Relaxed structures: Ga2AlSbAs2

Films of Ga2AlSbAs2 with (11-20) faces were cut to different thicknesses. Each has the bulk's composition, and bare surfaces. Indices refer to the conventional cell of the ordered crystal (P3m1). The in-plane lattice was held at the bulk's, and all atoms relaxed.

The (11-20) surface of Ga2AlSbAs2 (P3m1), 4.1 Å film, relaxed in PBEsol:
12
Lattice="10.0985 0 0 0 7.1263 0 0 0 15.0569" pbc="T T F"
Sb 4.33 6.148 6.059
As 0.939 1.396 6.334
As 7.751 3.712 6.342
Ga 3.164 1.054 7.265
Ga 9.965 3.365 7.287
Al 6.672 5.704 7.256
Al 6.672 2.141 7.801
Ga 3.164 4.617 7.792
Ga 9.965 6.928 7.77
As 7.751 0.149 8.715
As 0.939 4.959 8.723
Sb 4.33 2.585 8.998

The (11-20) surface of Ga2AlSbAs2 (P3m1), 6.2 Å film, relaxed in PBEsol:
18
Lattice="10.0985 0 0 0 7.1263 0 0 0 17.1137" pbc="T T F"
Sb 4.181 5.858 6.093
As 0.74 1.18 6.341
As 7.654 3.565 6.34
Ga 3.12 1.008 6.823
Al 6.701 5.734 6.946
Ga 9.99 3.38 6.974
Ga 0.118 0.201 8.557
As 7.71 0.179 8.557
Sb 4.34 2.562 8.557
Al 7.029 2.611 8.557
As 0.948 4.953 8.557
Ga 3.442 5.054 8.557
Ga 9.99 3.38 10.14
Al 6.701 5.734 10.168
Ga 3.12 1.008 10.291
As 0.74 1.18 10.772
As 7.654 3.565 10.774
Sb 4.181 5.858 11.021

The (11-20) surface of Ga2AlSbAs2 (P3m1), 8.2 Å film, relaxed in PBEsol:
24
Lattice="10.0985 0 0 0 7.1263 0 0 0 19.1706" pbc="T T F"
Sb 4.206 5.88 5.995
As 0.737 1.183 6.348
As 7.634 3.559 6.358
Ga 3.096 0.94 6.9
Ga 9.935 3.331 7.096
Al 6.648 5.683 7.074
Ga 3.352 4.93 8.329
Ga 0.093 0.117 8.481
Al 6.952 2.505 8.471
As 7.707 0.124 8.627
Sb 4.283 2.492 8.618
As 0.899 4.887 8.623
As 0.899 1.324 10.548
As 7.707 3.688 10.544
Sb 4.283 6.055 10.552
Ga 0.093 3.68 10.689
Al 6.952 6.068 10.699
Ga 3.352 1.367 10.841
Al 6.648 2.12 12.096
Ga 9.935 6.894 12.074
Ga 3.096 4.503 12.27
As 0.737 4.746 12.822
As 7.634 7.122 12.812
Sb 4.206 2.317 13.176
